Relaxed structures: La2NiSn4

Films of La2NiSn4 with (010) faces were cut to different thicknesses. Each has the bulk's composition, and bare surfaces. Indices refer to the conventional cell of the ordered crystal (Amm2). The in-plane lattice was held at the bulk's, and all atoms relaxed.

La2NiSn4 (Amm2), relaxed in PBEsol:
{"group": "Amm2", "cell": {"a": 4.498, "b": 4.517, "c": 17.412}, "sites": [["La", "2a", 0, 0, 0.0021], ["La", "2b", 0.5, 0, 0.211], ["Ni", "2a", 0, 0, 0.7971], ["Sn", "2a", 0, 0, 0.3644], ["Sn", "2a", 0, 0, 0.6543], ["Sn", "2b", 0.5, 0, 0.5466], ["Sn", "2b", 0.5, 0, 0.864]]}

The (010) surface of La2NiSn4 (Amm2), 4.5 Å film, relaxed in PBEsol:
14
Lattice="17.4129 0 0 0 4.4983 0 0 0 15.2587" pbc="T T F"
Sn 1.794 0 5.954
La 4.293 2.249 6.021
La 8.971 0 6.312
Sn 11.254 2.249 6.615
Sn 17.33 2.249 6.68
Ni 12.265 0 7.438
Sn 6.091 0 7.599
Sn 14.797 0 7.66
Ni 3.558 0 7.821
Sn 2.548 2.249 8.644
Sn 8.624 2.249 8.578
La 0.265 0 8.947
La 13 2.249 9.237
Sn 10.5 0 9.305

The (010) surface of La2NiSn4 (Amm2), 6.8 Å film, relaxed in PBEsol:
21
Lattice="17.4129 0 0 0 4.4983 0 0 0 17.5174" pbc="T T F"
Sn 11.136 2.249 6.113
Sn 2.66 0 6.421
La 8.79 0 6.36
Sn 14.485 0 6.459
Ni 12.035 0 6.706
La 5.061 2.249 6.721
Sn 16.252 2.249 6.767
La 0.136 0 8.759
Ni 3.783 0 8.759
Sn 6.299 0 8.759
Sn 10.772 0 8.759
Sn 2.446 2.249 8.759
Sn 8.342 2.249 8.759
La 13.379 2.249 8.759
Ni 12.035 0 10.811
La 5.061 2.249 10.797
Sn 16.252 2.249 10.751
Sn 2.66 0 11.096
Sn 14.485 0 11.058
La 8.79 0 11.158
Sn 11.136 2.249 11.405

The (010) surface of La2NiSn4 (Amm2), 6.8 Å film, relaxed in r2SCAN:
21
Lattice="17.9729 0 0 0 4.519 0 0 0 17.5174" pbc="T T F"
Sn 11.527 2.259 6.033
Sn 2.827 0 6.447
La 9.149 0 6.356
Sn 14.853 0 6.39
Ni 12.39 0 6.681
La 5.242 2.259 6.71
Sn 16.589 2.259 6.816
La 0.206 0 8.759
Ni 4.01 0 8.759
Sn 6.555 0 8.759
Sn 11.147 0 8.759
Sn 2.592 2.259 8.759
Sn 8.592 2.259 8.759
La 13.723 2.259 8.759
Sn 16.589 2.259 10.702
Ni 12.39 0 10.836
La 5.242 2.259 10.808
Sn 2.827 0 11.071
Sn 14.853 0 11.127
La 9.149 0 11.161
Sn 11.527 2.259 11.484

The (010) surface of La2NiSn4 (Amm2), 9.0 Å film, relaxed in PBEsol:
28
Lattice="17.4129 0 0 0 4.4983 0 0 0 19.7761" pbc="T T F"
Sn 2.887 0 6.224
Sn 16.066 2.249 6.246
Sn 14.32 0 6.324
Sn 11.057 2.249 6.399
La 8.76 0 6.733
La 5.289 2.249 6.801
Ni 11.934 0 6.936
La 0.012 0 8.215
Sn 2.436 2.249 8.343
Ni 3.703 0 8.693
La 13.558 2.249 8.719
Sn 6.208 0 9.008
Sn 10.871 0 9.112
Sn 8.189 2.249 9.086
Sn 2.165 0 10.664
Sn 16.895 2.249 10.69
Sn 14.914 0 10.768
Ni 12.41 0 11.083
La 4.851 2.249 11.057
Sn 11.143 2.249 11.433
La 8.718 0 11.561
Ni 3.227 0 12.841
La 0.054 0 13.043
La 13.996 2.249 12.975
Sn 2.351 2.249 13.377
Sn 5.614 0 13.452
Sn 7.36 2.249 13.53
Sn 11.593 0 13.552

The (010) surface of La2NiSn4 (Amm2), 9.0 Å film, relaxed in r2SCAN:
28
Lattice="17.9729 0 0 0 4.519 0 0 0 19.7761" pbc="T T F"
Sn 2.911 0 6.182
Sn 16.483 2.259 6.237
Sn 14.755 0 6.333
Sn 11.529 2.259 6.402
La 5.345 2.259 6.686
La 9.189 0 6.775
Ni 12.362 0 6.985
La 0.022 0 8.202
Sn 2.514 2.259 8.292
Ni 3.862 0 8.624
Sn 6.397 0 8.836
La 14.001 2.259 8.795
Sn 8.334 2.259 9.063
Sn 11.294 0 9.174
Sn 2.308 0 10.602
Sn 17.321 2.259 10.713
Sn 15.383 0 10.94
La 5.015 2.259 10.981
Ni 12.849 0 11.152
Sn 11.5 2.259 11.484
La 9.008 0 11.574
Ni 3.375 0 12.791
La 0.202 0 13.001
La 14.332 2.259 13.09
Sn 5.768 0 13.443
Sn 2.543 2.259 13.374
Sn 7.496 2.259 13.539
Sn 11.898 0 13.594

The (010) surface of La2NiSn4 (Amm2), 11.3 Å film, relaxed in PBEsol:
35
Lattice="17.4129 0 0 0 4.4983 0 0 0 22.0348" pbc="T T F"
Sn 11.225 2.249 6.249
Sn 2.537 0 6.446
La 8.836 0 6.448
Sn 14.6 0 6.396
Sn 16.383 2.249 6.501
La 4.942 2.249 6.649
Ni 12.162 0 6.753
Sn 6.106 0 8.692
La 17.388 0 8.695
Sn 2.356 2.249 8.66
Sn 8.07 2.249 8.666
La 13.635 2.249 8.73
Ni 3.608 0 8.824
Sn 10.926 0 8.821
Sn 2.364 0 11.017
La 8.602 0 11.017
Ni 12.188 0 11.017
Sn 14.695 0 11.017
La 5.079 2.249 11.017
Sn 11.043 2.249 11.017
Sn 16.591 2.249 11.017
Ni 3.608 0 13.211
Sn 10.926 0 13.214
Sn 6.106 0 13.343
La 17.388 0 13.339
La 13.635 2.249 13.305
Sn 2.356 2.249 13.375
Sn 8.07 2.249 13.369
Ni 12.162 0 15.282
La 4.942 2.249 15.386
Sn 16.383 2.249 15.533
Sn 2.537 0 15.589
La 8.836 0 15.587
Sn 14.6 0 15.638
Sn 11.225 2.249 15.786

The (010) surface of La2NiSn4 (Amm2), 11.3 Å film, relaxed in r2SCAN:
35
Lattice="17.9729 0 0 0 4.519 0 0 0 22.0348" pbc="T T F"
Sn 11.652 2.259 6.147
Sn 14.983 0 6.333
La 9.232 0 6.447
Sn 2.653 0 6.492
Sn 16.724 2.259 6.514
La 5.067 2.259 6.619
Ni 12.528 0 6.727
Sn 6.327 0 8.646
Sn 8.246 2.259 8.625
La 0.036 0 8.659
Sn 2.502 2.259 8.67
La 14.013 2.259 8.714
Ni 3.814 0 8.848
Sn 11.316 0 8.825
Sn 2.489 0 11.017
La 8.928 0 11.017
Ni 12.6 0 11.017
Sn 15.12 0 11.017
La 5.273 2.259 11.017
Sn 11.416 2.259 11.017
Sn 16.96 2.259 11.017
Ni 3.814 0 13.187
Sn 11.316 0 13.21
La 14.013 2.259 13.321
La 0.036 0 13.375
Sn 6.327 0 13.389
Sn 2.502 2.259 13.365
Sn 8.246 2.259 13.41
Ni 12.528 0 15.308
La 5.067 2.259 15.416
Sn 2.653 0 15.543
Sn 16.724 2.259 15.521
La 9.232 0 15.588
Sn 14.983 0 15.702
Sn 11.652 2.259 15.888
